Relaxed structures: BiTaO4

The crystal structure of BiTaO4 was changed from Cmmm to I41/a, P2/m or I41/amd. The composition was held, and the atoms and the lattice relaxed within each structure's symmetry.

BiTaO4 (I41/a), unstable to distortion according to a learned potential, relaxed in PBEsol (GPAW):
{"group": "I4_1/a", "origin": 2, "cell": {"a": 5.311, "c": 11.204}, "sites": [["Bi", "4b", 0, 0.25, 0.625], ["O", "16f", 0.1766, 0.4909, 0.2155], ["Ta", "4a", 0, 0.25, 0.125]]}

BiTaO4 (I41/amd), relaxed in PBEsol (GPAW):
{"group": "I4_1/amd", "origin": 2, "cell": {"a": 7.449, "c": 6.758}, "sites": [["Bi", "4b", 0, 0.25, 0.375], ["O", "16h", 0, 0.06, 0.698], ["Ta", "4a", 0, 0.25, 0.875]]}
